Relaxed structures: Sr2TiVO6

In Sr2TiVO6, every Sr atom was replaced by Ca, Ba or Pb. Each began in the structure of Sr2TiVO6, and the atoms and the lattice relaxed within its symmetry.

Ca2TiVO6 (P4/mmm), spin-polarized, unstable to distortion according to a learned potential, relaxed in r2SCAN (VASP):
{"group": "P4/mmm", "cell": {"a": 3.812, "c": 7.683}, "sites": [["Ca", "2g", 0, 0, 0.2491], ["O", "2e", 0, 0.5, 0.5], ["O", "2f", 0, 0.5, 0], ["O", "2h", 0.5, 0.5, 0.2477], ["Ti", "1d", 0.5, 0.5, 0.5], ["V", "1c", 0.5, 0.5, 0]]}

Ba2TiVO6 (P4/mmm), spin-polarized, unstable to distortion according to a learned potential, relaxed in r2SCAN (VASP):
{"group": "P4/mmm", "cell": {"a": 3.957, "c": 7.98}, "sites": [["Ba", "2g", 0, 0, 0.2486], ["O", "2e", 0, 0.5, 0.5], ["O", "2f", 0, 0.5, 0], ["O", "2h", 0.5, 0.5, 0.2475], ["Ti", "1d", 0.5, 0.5, 0.5], ["V", "1c", 0.5, 0.5, 0]]}

Ba2TiVO6 (P4/mmm), spin-polarized, unstable to distortion according to a learned potential, relaxed in PBEsol (Quantum ESPRESSO):
{"group": "P4/mmm", "cell": {"a": 3.941, "c": 7.902}, "sites": [["Ba", "2g", 0, 0, 0.2478], ["O", "2e", 0, 0.5, 0.5], ["O", "2f", 0, 0.5, 0], ["O", "2h", 0.5, 0.5, 0.2453], ["Ti", "1d", 0.5, 0.5, 0.5], ["V", "1c", 0.5, 0.5, 0]]}

Pb2TiVO6 (P4/mmm), spin-polarized, unstable to distortion according to a learned potential, relaxed in r2SCAN (VASP):
{"group": "P4/mmm", "cell": {"a": 3.895, "c": 7.874}, "sites": [["O", "2e", 0, 0.5, 0.5], ["O", "2f", 0, 0.5, 0], ["O", "2h", 0.5, 0.5, 0.2478], ["Pb", "2g", 0, 0, 0.2491], ["Ti", "1d", 0.5, 0.5, 0.5], ["V", "1c", 0.5, 0.5, 0]]}

Pb2TiVO6 (P4/mmm), spin-polarized, unstable to distortion according to a learned potential, relaxed in PBEsol (Quantum ESPRESSO):
{"group": "P4/mmm", "cell": {"a": 3.879, "c": 7.798}, "sites": [["O", "2e", 0, 0.5, 0.5], ["O", "2f", 0, 0.5, 0], ["O", "2h", 0.5, 0.5, 0.2464], ["Pb", "2g", 0, 0, 0.2486], ["Ti", "1d", 0.5, 0.5, 0.5], ["V", "1c", 0.5, 0.5, 0]]}

Ca2TiVO6 (P4/mmm), held on the lattice of Sr2TiVO6, spin-polarized, relaxed in r2SCAN (VASP):
{"group": "P4/mmm", "cell": {"a": 3.87, "c": 7.799}, "sites": [["Ca", "2g", 0, 0, 0.249], ["O", "2e", 0, 0.5, 0.5], ["O", "2f", 0, 0.5, 0], ["O", "2h", 0.5, 0.5, 0.2477], ["Ti", "1d", 0.5, 0.5, 0.5], ["V", "1c", 0.5, 0.5, 0]]}

Ca2TiVO6 (P4/mmm), held on the lattice of Sr2TiVO6, spin-polarized, relaxed in PBEsol (Quantum ESPRESSO):
{"group": "P4/mmm", "cell": {"a": 3.852, "c": 7.717}, "sites": [["Ca", "2g", 0, 0, 0.2475], ["O", "2e", 0, 0.5, 0.5], ["O", "2f", 0, 0.5, 0], ["O", "2h", 0.5, 0.5, 0.246], ["Ti", "1d", 0.5, 0.5, 0.5], ["V", "1c", 0.5, 0.5, 0]]}
